Monoclinic In2Cu3Sn2 from first principles

The starting structure is that of In (I4/mmm), with 3/7 of the In replaced by Cu and 2/7 of the In replaced by Sn in one ordered arrangement.

Structure relaxed by PBE in the program VASP.

Computing times, on virtual CPUs of a shared server
Method | k-points | One run
PBE (VASP) | 13×13×3 | 2.7 min on 6 CPUs
One run is the wall time to compute the 7-atom cell from scratch, at fixed geometry with those k-points, plus any analysis of its bands, orbitals and charges, which differs between methods.

A machine-learned potential finds that this structure, once disturbed, distorts and gains at least 84 meV per atom. The density of states is a broadened average over interpolated bands, and can be 20% or more from the value at the Fermi level itself.

The crystal is monoclinic (C2/m). Its primitive cell in extended XYZ format, in Å:
7
Lattice="2.8386 -1.7134 0.0702 2.8386 1.7134 0.0702 -2.2038 0 14.4722" pbc="T T T"
Cu -0.053 0 3.286
Cu 1.737 0 7.306
Cu 3.527 0 11.327
In 1.563 0 13.25
In 1.91 0 1.363
Sn 3.668 0 5.353
Sn -0.194 0 9.259

Local-orbital AM05 in the program SIESTA and the machine-learned potential PET-OMat-S relax the crystal into a higher symmetry, or very nearly so. In PBE it is unstable against its elements.

Property | PBE
Formation energy (eV/atom) | 0.125
Volume per atom (Å³) | 20.19
Density of states at E_F (states/eV per atom) | 0.40

It has no band gap in PBE.